Tetragonal RuRh3Co4 from first principles

This crystal was derived from IrRh3Co4 (P4mm; itself made from Co by substitution) by replacing Ir by Ru.

How was it computed?
Structure relaxed by PBEsol in the program VASP. Also run on that structure: r2SCAN (VASP). Relaxed separately: the machine-learned potential MACE-MPA-0.

Computing times, on virtual CPUs of a shared Intel Xeon server
Method | k-points | One run
PBEsol (VASP) | 13×13×3 | not given
r2SCAN (VASP) | 13×13×3 | not given
MACE-MPA-0 | n/a | under 1 s on 1 CPU
PBEsol+DMFT (w2dynamics) | 16×16×4 | 26 min on 16 CPUs
One run is the wall time to compute the 8-atom cell from scratch, at fixed geometry with those k-points, plus any analysis of its bands, orbitals and charges, which differs between methods. DMFT's k-points and times are for primitive cells, which can have fewer atoms, and one run covers its bands and all the iterations of its loop.

The density of states is a broadened average over interpolated bands, and can be 20% or more from the value at the Fermi level itself. Bulk RuRh3Co4 was computed with parallel spins. At its relaxed geometry under PBEsol, one antiparallel start ends about 200 meV per magnetic atom higher, and no other order was tried.

What does the calculation predict?
Property | PBEsol | MACE-MPA-0 | r2SCAN
Formation energy (eV/atom) | 0.061 | 0.058 | n/a
Spin moment per atom (μB) | 0.89 | n/a | 1.05
Volume per atom (Å³) | 12.03 | 12.66 | n/a
Bulk modulus (GPa) | n/a | 251 | n/a
Density of states at E_F (states/eV per atom) | 1.24 | n/a | 1.02

It has no band gap in PBEsol, and the states at the Fermi level are mainly Co d and Rh d. Dynamical mean-field theory (PBEsol+DMFT in w2dynamics; U = 7.3 eV and J = 0.88 eV on Co d; U = 4.5 eV and J = 0.67 eV on Rh d; U = 4.7 eV and J = 0.62 eV on Ru d) describes the paramagnet at 600 K. Such results depend on U and J. The paramagnet is a metal whose quasiparticles are damped, so its mass enhancement is rough. It has a mass enhancement of 2.4 and unscreened d moments of up to 1.0 μB.

What is known of its stability?
At 0 K, MACE-MPA-0 finds no imaginary vibration at the zone centre. In PBEsol it is unstable against its elements.

Where are the atoms?
Tetragonal, P4mm (No. 99), with a = 2.626 Å, c = 13.954 Å
Co 1a (0, 0, 0.7294), 1b (1/2, 1/2, 0.6183), 1a (0, 0, 0.5060), 1b (1/2, 1/2, 0.3959)
Rh 1a (0, 0, 0.9963), 1b (1/2, 1/2, 0.8562), 1a (0, 0, 0.2665)
Ru 1b (1/2, 1/2, 0.1315)